Trigonal Fe3Cu3C2 from first principles

Fe3Cu3C2 was modelled from Ni3C (R-3c) by making a 1 + 1 superlattice of Ni and Cu (0001) planes, then replacing Ni by Fe.

How was it computed?
PBEsol: plane-wave DFT (VASP), gave the structure
PET-OMat-S: machine-learned potential, relaxed for itself
r2SCAN: meta-GGA DFT (VASP), at the PBEsol geometry

Computing times, on virtual CPUs of a shared Intel Xeon server
Method | k-points | One run
PBEsol (VASP) | 11×11×11 | 3.4 min on 4 CPUs
r2SCAN (VASP) | 11×11×11 | 9.8 min on 8 CPUs
PET-OMat-S | n/a | under 1 s on 1 CPU
One run is the wall time to compute the 8-atom cell from scratch, at fixed geometry with those k-points, plus any analysis of its bands, orbitals and charges, which differs between methods.

The formation energy's elemental references include diamond-cubic C. The density of states is a broadened average over interpolated bands, and can be 20% or more from the value at the Fermi level itself. Bulk Fe3Cu3C2 was computed with parallel spins. At its relaxed geometry under PBEsol, one antiparallel start ends about 20 meV per magnetic atom higher, and no other order was tried.

Where are the atoms?
The crystal is trigonal (R32). Its primitive cell in fractional coordinates:
a, b, c = 4.589, 4.589, 5.127 Å; α, β, γ = 90°, 63.42°, 120°
C 0.9777 0.4889 0.5334
C 0.0223 0.0111 0.9666
Cu 0.8244 0.25 0.25
Cu 0.5 0.5744 0.25
Cu 0.1756 0.9256 0.25
Fe 0.1804 0.75 0.75
Fe 0.5 0.4304 0.75
Fe 0.8196 0.0696 0.75

What is known of its stability?
At 0 K, PET-OMat-S finds no imaginary vibration in a supercell of 64 atoms. In PBEsol it is unstable against its elements.

What does the calculation predict?
Property | PBEsol | PET-OMat-S | r2SCAN
Formation energy (eV/atom) | 0.281 | 0.298 | n/a
Spin moment per atom (μB) | 0.47 | n/a | 0.65
Volume per atom (Å³) | 10.01 | 10.36 | n/a
Bulk modulus (GPa) | n/a | 168 | n/a
Density of states at E_F (states/eV per atom) | 0.72 | n/a | 0.54

It has no band gap in PBEsol, and the states at the Fermi level are mainly Fe d.